Relaxed structures: GaP

Superlattices of GaP and GaAs were built with (11-20) interfaces. Each has n planes of P and then n of As, and n was varied. Each stands free: its atoms and lattice relaxed, so the two kinds of layer share one in-plane lattice. The two pure crystals are given unstrained, in the same structure.

GaP (P63mc), relaxed in HSE06 (our DFT code):
{"group": "P6_3mc", "cell": {"a": 3.853, "c": 6.347}, "sites": [["Ga", "2b", "1/3", "2/3", 0.9999], ["P", "2b", "1/3", "2/3", 0.3741]]}

GaP (P63mc), relaxed in r2SCAN+rVV10 (our DFT code):
{"group": "P6_3mc", "cell": {"a": 3.831, "c": 6.321}, "sites": [["Ga", "2b", "1/3", "2/3", 0.0002], ["P", "2b", "1/3", "2/3", 0.3738]]}

GaP (P63mc), relaxed in r2SCAN-L (VASP):
{"group": "P6_3mc", "cell": {"a": 3.847, "c": 6.343}, "sites": [["Ga", "2b", "1/3", "2/3", 0], ["P", "2b", "1/3", "2/3", 0.374]]}

GaP (P63mc), relaxed in HSE03 (our DFT code):
{"group": "P6_3mc", "cell": {"a": 3.857, "c": 6.353}, "sites": [["Ga", "2b", "1/3", "2/3", 0.9999], ["P", "2b", "1/3", "2/3", 0.3741]]}

Ga2AsP (Pmc21), 1 + 1 superlattice, relaxed in HSE06 (our DFT code):
{"group": "Pmc2_1", "cell": {"a": 3.93, "b": 6.803, "c": 6.47}, "sites": [["As", "2a", 0, 0.3317, 0.6261], ["Ga", "2a", 0, 0.3262, 0.0063], ["Ga", "2b", 0.5, 0.1598, 0.4938], ["P", "2b", 0.5, 0.1647, 0.1258]]}

Ga2AsP (Pmc21), 1 + 1 superlattice, relaxed in PBEsol (our DFT code):
{"group": "Pmc2_1", "cell": {"a": 3.912, "b": 6.768, "c": 6.442}, "sites": [["As", "2a", 0, 0.3316, 0.6262], ["Ga", "2a", 0, 0.326, 0.0065], ["Ga", "2b", 0.5, 0.1596, 0.4934], ["P", "2b", 0.5, 0.1647, 0.1258]]}

Ga2AsP (Pmc21), 1 + 1 superlattice, relaxed in r2SCAN (our DFT code):
{"group": "Pmc2_1", "cell": {"a": 3.918, "b": 6.783, "c": 6.458}, "sites": [["As", "2a", 0, 0.3317, 0.6262], ["Ga", "2a", 0, 0.3262, 0.0061], ["Ga", "2b", 0.5, 0.1598, 0.4937], ["P", "2b", 0.5, 0.1647, 0.1259]]}

Ga2AsP (Pmc21), 1 + 1 superlattice, relaxed in r2SCAN+rVV10 (our DFT code):
{"group": "Pmc2_1", "cell": {"a": 3.905, "b": 6.759, "c": 6.439}, "sites": [["As", "2a", 0, 0.3317, 0.6264], ["Ga", "2a", 0, 0.3263, 0.0061], ["Ga", "2b", 0.5, 0.1598, 0.4936], ["P", "2b", 0.5, 0.1647, 0.126]]}

Ga2AsP (Pmc21), 1 + 1 superlattice, relaxed in r2SCAN-L (VASP):
{"group": "Pmc2_1", "cell": {"a": 3.917, "b": 6.799, "c": 6.472}, "sites": [["As", "2a", 0, 0.3349, 0.6267], ["Ga", "2a", 0, 0.3224, 0.0065], ["Ga", "2b", 0.5, 0.1631, 0.4929], ["P", "2b", 0.5, 0.1612, 0.126]]}

Ga2AsP (Pmc21), 1 + 1 superlattice, relaxed in HSE03 (our DFT code):
{"group": "Pmc2_1", "cell": {"a": 3.933, "b": 6.813, "c": 6.479}, "sites": [["As", "2a", 0, 0.3318, 0.6261], ["Ga", "2a", 0, 0.3261, 0.0064], ["Ga", "2b", 0.5, 0.1598, 0.4937], ["P", "2b", 0.5, 0.1645, 0.1258]]}

Ga2AsP (Pca21), 2 + 2 superlattice, relaxed in HSE06 (our DFT code):
{"group": "Pca2_1", "cell": {"a": 6.799, "b": 7.864, "c": 6.468}, "sites": [["As", "4a", 0.0816, 0.8708, 0.1268], ["Ga", "4a", 0.0771, 0.8679, 0.5061], ["Ga", "4a", 0.0889, 0.3818, 0.4942], ["P", "4a", 0.0851, 0.3797, 0.1249]]}

Ga2AsP (Pca21), 2 + 2 superlattice, relaxed in PBEsol (our DFT code):
{"group": "Pca2_1", "cell": {"a": 6.764, "b": 7.828, "c": 6.44}, "sites": [["As", "4a", 0.0815, 0.8706, 0.1268], ["Ga", "4a", 0.0768, 0.8676, 0.5063], ["Ga", "4a", 0.0891, 0.3821, 0.4938], ["P", "4a", 0.0852, 0.38, 0.125]]}

Ga2AsP (Pca21), 2 + 2 superlattice, relaxed in r2SCAN (our DFT code):
{"group": "Pca2_1", "cell": {"a": 6.778, "b": 7.841, "c": 6.456}, "sites": [["As", "4a", 0.0816, 0.8708, 0.1269], ["Ga", "4a", 0.0772, 0.8679, 0.5059], ["Ga", "4a", 0.0889, 0.3818, 0.4941], ["P", "4a", 0.0851, 0.3797, 0.1251]]}

Ga2AsP (Pca21), 2 + 2 superlattice, relaxed in r2SCAN+rVV10 (our DFT code):
{"group": "Pca2_1", "cell": {"a": 6.755, "b": 7.815, "c": 6.437}, "sites": [["As", "4a", 0.0816, 0.8708, 0.127], ["Ga", "4a", 0.0772, 0.8679, 0.5059], ["Ga", "4a", 0.0889, 0.3818, 0.494], ["P", "4a", 0.0851, 0.3797, 0.1252]]}

Ga2AsP (Pca21), 2 + 2 superlattice, relaxed in r2SCAN-L (VASP):
{"group": "Pca2_1", "cell": {"a": 6.786, "b": 7.842, "c": 6.464}, "sites": [["As", "4a", 0.0845, 0.8705, 0.1273], ["Ga", "4a", 0.073, 0.8666, 0.5064], ["Ga", "4a", 0.0861, 0.3823, 0.4931], ["P", "4a", 0.0884, 0.3806, 0.1252]]}

Ga2AsP (Pca21), 2 + 2 superlattice, relaxed in HSE03 (our DFT code):
{"group": "Pca2_1", "cell": {"a": 6.809, "b": 7.87, "c": 6.477}, "sites": [["As", "4a", 0.0818, 0.8707, 0.1268], ["Ga", "4a", 0.077, 0.8678, 0.5061], ["Ga", "4a", 0.0888, 0.3819, 0.4942], ["P", "4a", 0.0853, 0.3798, 0.1249]]}

GaAs (P63mc), relaxed in HSE06 (our DFT code):
{"group": "P6_3mc", "cell": {"a": 4.007, "c": 6.6}, "sites": [["As", "2b", "1/3", "2/3", 0.3741], ["Ga", "2b", "1/3", "2/3", 0.9999]]}

GaAs (P63mc), relaxed in r2SCAN+rVV10 (our DFT code):
{"group": "P6_3mc", "cell": {"a": 3.979, "c": 6.565}, "sites": [["As", "2b", "1/3", "2/3", 0.3739], ["Ga", "2b", "1/3", "2/3", 0.0001]]}

GaAs (P63mc), relaxed in r2SCAN-L (VASP):
{"group": "P6_3mc", "cell": {"a": 3.996, "c": 6.601}, "sites": [["As", "2b", "1/3", "2/3", 0.3737], ["Ga", "2b", "1/3", "2/3", 0.0003]]}

GaAs (P63mc), relaxed in HSE03 (our DFT code):
{"group": "P6_3mc", "cell": {"a": 4.013, "c": 6.609}, "sites": [["As", "2b", "1/3", "2/3", 0.3741], ["Ga", "2b", "1/3", "2/3", 0.9999]]}
